Relaxed structures: ScAlN2

A uniaxial stress strained ScAlN2 along [11-20]. Positive strain is tensile. Indices refer to the conventional cell of the ordered crystal (R-3m). On the cubic axes of the simpler crystal in which Al and Sc aren't told apart, [11-20] is of the type <110>. The atoms and the rest of the lattice relaxed, so that the only stress is the imposed one.

ScAlN2 (R-3m), relaxed in optB88-vdW (VASP):
{"group": "R-3m", "cell": {"a": 3.049, "c": 14.796}, "sites": [["Al", "3b", 0, 0, 0.5], ["N", "6c", 0, 0, 0.2433], ["Sc", "3a", 0, 0, 0]]}

ScAlN2 (R-3m), relaxed in SCAN+rVV10 (VASP):
{"group": "R-3m", "cell": {"a": 3.034, "c": 14.721}, "sites": [["Al", "3b", 0, 0, 0.5], ["N", "6c", 0, 0, 0.243], ["Sc", "3a", 0, 0, 0]]}

ScAlN2 (R-3m), relaxed in WC (SIESTA):
{"group": "R-3m", "cell": {"a": 3.043, "c": 14.713}, "sites": [["Al", "3b", 0, 0, 0.5], ["N", "6c", 0, 0, 0.244], ["Sc", "3a", 0, 0, 0]]}

ScAlN2 (R-3m), -0.8% uniaxial strain along [11-20], relaxed in r2SCAN (VASP):
{"group": "C2/m", "cell": {"a": 5.278, "b": 3.015, "c": 5.239, "beta": 109.84}, "sites": [["Al", "2d", 0, 0.5, 0.5], ["N", "4i", 0.2419, 0, 0.7289], ["Sc", "2a", 0, 0, 0]]}

ScAlN2 (R-3m), -0.8% uniaxial strain along [11-20], relaxed in PBEsol (Quantum ESPRESSO):
{"group": "C2/m", "cell": {"a": 5.264, "b": 3.008, "c": 5.209, "beta": 109.88}, "sites": [["Al", "2d", 0, 0.5, 0.5], ["N", "4i", 0.2428, 0, 0.7312], ["Sc", "2a", 0, 0, 0]]}

ScAlN2 (R-3m), -0.8% uniaxial strain along [11-20], relaxed in optB88-vdW (VASP):
{"group": "C2/m", "cell": {"a": 5.295, "b": 3.025, "c": 5.25, "beta": 109.87}, "sites": [["Al", "2d", 0, 0.5, 0.5], ["N", "4i", 0.2422, 0, 0.7297], ["Sc", "2a", 0, 0, 0]]}

ScAlN2 (R-3m), -0.8% uniaxial strain along [11-20], relaxed in SCAN+rVV10 (VASP):
{"group": "C2/m", "cell": {"a": 5.268, "b": 3.01, "c": 5.222, "beta": 109.84}, "sites": [["Al", "2d", 0, 0.5, 0.5], ["N", "4i", 0.242, 0, 0.729], ["Sc", "2a", 0, 0, 0]]}

ScAlN2 (R-3m), -0.8% uniaxial strain along [11-20], relaxed in WC (SIESTA):
{"group": "C2/m", "cell": {"a": 5.282, "b": 3.018, "c": 5.222, "beta": 109.9}, "sites": [["Al", "2d", 0, 0.5, 0.5], ["N", "4i", 0.243, 0, 0.7318], ["Sc", "2a", 0, 0, 0]]}

ScAlN2 (R-3m), -1.6% uniaxial strain along [11-20], relaxed in r2SCAN (VASP):
{"group": "C2/m", "cell": {"a": 5.292, "b": 2.991, "c": 5.252, "beta": 110.07}, "sites": [["Al", "2d", 0, 0.5, 0.5], ["N", "4i", 0.2407, 0, 0.7288], ["Sc", "2a", 0, 0, 0]]}

ScAlN2 (R-3m), -1.6% uniaxial strain along [11-20], relaxed in PBEsol (Quantum ESPRESSO):
{"group": "C2/m", "cell": {"a": 5.276, "b": 2.983, "c": 5.221, "beta": 110.07}, "sites": [["Al", "2d", 0, 0.5, 0.5], ["N", "4i", 0.2418, 0, 0.7311], ["Sc", "2a", 0, 0, 0]]}

ScAlN2 (R-3m), -1.6% uniaxial strain along [11-20], relaxed in optB88-vdW (VASP):
{"group": "C2/m", "cell": {"a": 5.308, "b": 3.0, "c": 5.263, "beta": 110.1}, "sites": [["Al", "2d", 0, 0.5, 0.5], ["N", "4i", 0.241, 0, 0.7296], ["Sc", "2a", 0, 0, 0]]}

ScAlN2 (R-3m), -1.6% uniaxial strain along [11-20], relaxed in SCAN+rVV10 (VASP):
{"group": "C2/m", "cell": {"a": 5.281, "b": 2.985, "c": 5.235, "beta": 110.05}, "sites": [["Al", "2d", 0, 0.5, 0.5], ["N", "4i", 0.2408, 0, 0.7289], ["Sc", "2a", 0, 0, 0]]}

ScAlN2 (R-3m), -1.6% uniaxial strain along [11-20], relaxed in WC (SIESTA):
{"group": "C2/m", "cell": {"a": 5.293, "b": 2.994, "c": 5.233, "beta": 110.06}, "sites": [["Al", "2d", 0, 0.5, 0.5], ["N", "4i", 0.2421, 0, 0.7317], ["Sc", "2a", 0, 0, 0]]}

ScAlN2 (R-3m), -2.4% uniaxial strain along [11-20], relaxed in r2SCAN (VASP):
{"group": "C2/m", "cell": {"a": 5.306, "b": 2.967, "c": 5.265, "beta": 110.28}, "sites": [["Al", "2d", 0, 0.5, 0.5], ["N", "4i", 0.2396, 0, 0.7287], ["Sc", "2a", 0, 0, 0]]}

ScAlN2 (R-3m), -2.4% uniaxial strain along [11-20], relaxed in PBEsol (Quantum ESPRESSO):
{"group": "C2/m", "cell": {"a": 5.289, "b": 2.959, "c": 5.234, "beta": 110.25}, "sites": [["Al", "2d", 0, 0.5, 0.5], ["N", "4i", 0.2408, 0, 0.731], ["Sc", "2a", 0, 0, 0]]}

ScAlN2 (R-3m), -2.4% uniaxial strain along [11-20], relaxed in optB88-vdW (VASP):
{"group": "C2/m", "cell": {"a": 5.322, "b": 2.976, "c": 5.276, "beta": 110.31}, "sites": [["Al", "2d", 0, 0.5, 0.5], ["N", "4i", 0.2399, 0, 0.7295], ["Sc", "2a", 0, 0, 0]]}

ScAlN2 (R-3m), -2.4% uniaxial strain along [11-20], relaxed in SCAN+rVV10 (VASP):
{"group": "C2/m", "cell": {"a": 5.295, "b": 2.961, "c": 5.249, "beta": 110.25}, "sites": [["Al", "2d", 0, 0.5, 0.5], ["N", "4i", 0.2396, 0, 0.7288], ["Sc", "2a", 0, 0, 0]]}

ScAlN2 (R-3m), -2.4% uniaxial strain along [11-20], relaxed in WC (SIESTA):
{"group": "C2/m", "cell": {"a": 5.305, "b": 2.97, "c": 5.245, "beta": 110.2}, "sites": [["Al", "2d", 0, 0.5, 0.5], ["N", "4i", 0.2412, 0, 0.7315], ["Sc", "2a", 0, 0, 0]]}

ScAlN2 (R-3m), -2.4% uniaxial strain along [11-20], other dimensions held, relaxed in r2SCAN (VASP):
{"group": "C2/m", "cell": {"a": 5.265, "b": 2.967, "c": 5.227, "beta": 109.62}, "sites": [["Al", "2d", 0, 0.5, 0.5], ["N", "4i", 0.2409, 0, 0.7285], ["Sc", "2a", 0, 0, 0]]}

ScAlN2 (R-3m), -2.4% uniaxial strain along [11-20], other dimensions held, relaxed in PBEsol (Quantum ESPRESSO):
{"group": "C2/m", "cell": {"a": 5.251, "b": 2.959, "c": 5.197, "beta": 109.68}, "sites": [["Al", "2d", 0, 0.5, 0.5], ["N", "4i", 0.2419, 0, 0.7308], ["Sc", "2a", 0, 0, 0]]}

ScAlN2 (R-3m), -2.4% uniaxial strain along [11-20], other dimensions held, relaxed in optB88-vdW (VASP):
{"group": "C2/m", "cell": {"a": 5.281, "b": 2.976, "c": 5.237, "beta": 109.64}, "sites": [["Al", "2d", 0, 0.5, 0.5], ["N", "4i", 0.2412, 0, 0.7293], ["Sc", "2a", 0, 0, 0]]}

ScAlN2 (R-3m), -2.4% uniaxial strain along [11-20], other dimensions held, relaxed in SCAN+rVV10 (VASP):
{"group": "C2/m", "cell": {"a": 5.255, "b": 2.961, "c": 5.21, "beta": 109.64}, "sites": [["Al", "2d", 0, 0.5, 0.5], ["N", "4i", 0.2409, 0, 0.7285], ["Sc", "2a", 0, 0, 0]]}

ScAlN2 (R-3m), -2.4% uniaxial strain along [11-20], other dimensions held, relaxed in WC (SIESTA):
{"group": "C2/m", "cell": {"a": 5.27, "b": 2.97, "c": 5.209, "beta": 109.71}, "sites": [["Al", "2d", 0, 0.5, 0.5], ["N", "4i", 0.2421, 0, 0.7313], ["Sc", "2a", 0, 0, 0]]}
